Relaxed structures: InGaPSb

One point defect at a time was put into strained InGaPSb: Sb-on-P antisite; P-on-In antisite. The perfect cell has 36 atoms. Its lattice was held, and the atoms relaxed.

A neutral Sb-on-P antisite in InGaPSb (P3m1), under -2.4% of biaxial strain in the (0001) plane (on the ordered crystal's own axes), 36-atom cell, relaxed in PBE (VASP):
{"group": "R3m", "cell": {"a": 12.56, "c": 21.416}, "sites": [["Ga", "3a", 0, 0, 0.2737], ["Ga", "3a", 0, 0, 0.6073], ["Ga", "3a", 0, 0, 0.9515], ["Ga", "18c", 0.0014, 0.3334, 0.9396], ["In", "9b", 0.0958, 0.5479, 0.4503], ["In", "9b", 0.1101, 0.555, 0.7894], ["In", "9b", 0.111, 0.222, 0.4541], ["P", "3a", 0, 0, 0.1623], ["P", "3a", 0, 0, 0.4956], ["P", "18c", 0.0018, 0.3337, 0.1621], ["Sb", "3a", 0, 0, 0.8294], ["Sb", "9b", 0.1072, 0.5536, 0.657], ["Sb", "9b", 0.1088, 0.5544, 0.3185], ["Sb", "9b", 0.1107, 0.5554, 0.9873]]}

A neutral P-on-In antisite in InGaPSb (P3m1), under -2.4% of biaxial strain in the (0001) plane (on the ordered crystal's own axes), 36-atom cell, relaxed in PBE (VASP):
{"group": "R3m", "cell": {"a": 12.56, "c": 21.416}, "sites": [["Ga", "9b", 0.2133, 0.1066, 0.7104], ["Ga", "9b", 0.2204, 0.1102, 0.057], ["Ga", "9b", 0.2208, 0.4416, 0.0532], ["In", "3a", 0, 0, 0.2371], ["In", "3a", 0, 0, 0.5627], ["In", "18c", 0.0018, 0.3259, 0.8974], ["P", "3a", 0, 0, 0.91], ["P", "9b", 0.1996, 0.0998, 0.9455], ["P", "9b", 0.2207, 0.4414, 0.2666], ["P", "9b", 0.2212, 0.4424, 0.9416], ["Sb", "3a", 0, 0, 0.1052], ["Sb", "3a", 0, 0, 0.4298], ["Sb", "3a", 0, 0, 0.7646], ["Sb", "18c", 0.0075, 0.3371, 0.4305]]}
